Relaxed structures: MgAg2SnTe4

In MgAg2SnTe4, every Ag atom was replaced by Cu or Au. Each began in the structure of MgAg2SnTe4, and the atoms and the lattice relaxed within its symmetry.

MgAg2SnTe4 (I-4), relaxed in r2SCAN:
{"group": "I-4", "cell": {"a": 6.494, "c": 12.762}, "sites": [["Ag", "2a", 0, 0, 0], ["Ag", "2d", 0, 0.5, 0.75], ["Mg", "2b", 0, 0, 0.5], ["Sn", "2c", 0, 0.5, 0.25], ["Te", "8g", 0.2476, 0.251, 0.1242]]}

MgCu2SnTe4 (I-4), relaxed in r2SCAN:
{"group": "I-4", "cell": {"a": 6.21, "c": 12.426}, "sites": [["Cu", "2a", 0, 0, 0], ["Cu", "2d", 0, 0.5, 0.75], ["Mg", "2b", 0, 0, 0.5], ["Sn", "2c", 0, 0.5, 0.25], ["Te", "8g", 0.2202, 0.7494, 0.8766]]}

MgAu2SnTe4 (I-4), held on the lattice of MgAg2SnTe4, relaxed in r2SCAN:
{"group": "I-4", "cell": {"a": 6.493, "c": 12.765}, "sites": [["Au", "2a", 0, 0, 0], ["Au", "2d", 0, 0.5, 0.75], ["Mg", "2b", 0, 0, 0.5], ["Sn", "2c", 0, 0.5, 0.25], ["Te", "8g", 0.241, 0.7511, 0.8758]]}

MgAu2SnTe4 (I-4), held on the lattice of MgAg2SnTe4, relaxed in PBEsol:
{"group": "I-4", "cell": {"a": 6.407, "c": 12.715}, "sites": [["Au", "2a", 0, 0, 0], ["Au", "2d", 0, 0.5, 0.75], ["Mg", "2b", 0, 0, 0.5], ["Sn", "2c", 0, 0.5, 0.25], ["Te", "8g", 0.2369, 0.7501, 0.8761]]}
